Relaxed structures: TiReS4

Hydrostatic pressure was applied to TiReS4. The atoms and the lattice relaxed at each pressure.

TiReS4 (P-6m2), unstable to distortion according to a learned potential, relaxed in rev-vdW-DF2 (VASP):
{"group": "P-6m2", "cell": {"a": 3.289, "c": 11.33}, "sites": [["Re", "1a", 0, 0, 0], ["S", "2h", "1/3", "2/3", 0.1302], ["S", "2i", "2/3", "1/3", 0.3667], ["Ti", "1b", 0, 0, 0.5]]}

TiReS4 (P-6m2), at 2 GPa, relaxed in rev-vdW-DF2 (VASP):
{"group": "P-6m2", "cell": {"a": 3.268, "c": 11.045}, "sites": [["Re", "1a", 0, 0, 0], ["S", "2h", "1/3", "2/3", 0.1342], ["S", "2i", "2/3", "1/3", 0.3635], ["Ti", "1b", 0, 0, 0.5]]}

TiReS4 (P-6m2), at 4 GPa, relaxed in rev-vdW-DF2 (VASP):
{"group": "P-6m2", "cell": {"a": 3.248, "c": 10.845}, "sites": [["Re", "1a", 0, 0, 0], ["S", "2h", "1/3", "2/3", 0.1373], ["S", "2i", "2/3", "1/3", 0.3611], ["Ti", "1b", 0, 0, 0.5]]}

TiReS4 (P-6m2), at 6 GPa, relaxed in rev-vdW-DF2 (VASP):
{"group": "P-6m2", "cell": {"a": 3.229, "c": 10.695}, "sites": [["Re", "1a", 0, 0, 0], ["S", "2h", "1/3", "2/3", 0.1398], ["S", "2i", "2/3", "1/3", 0.3593], ["Ti", "1b", 0, 0, 0.5]]}
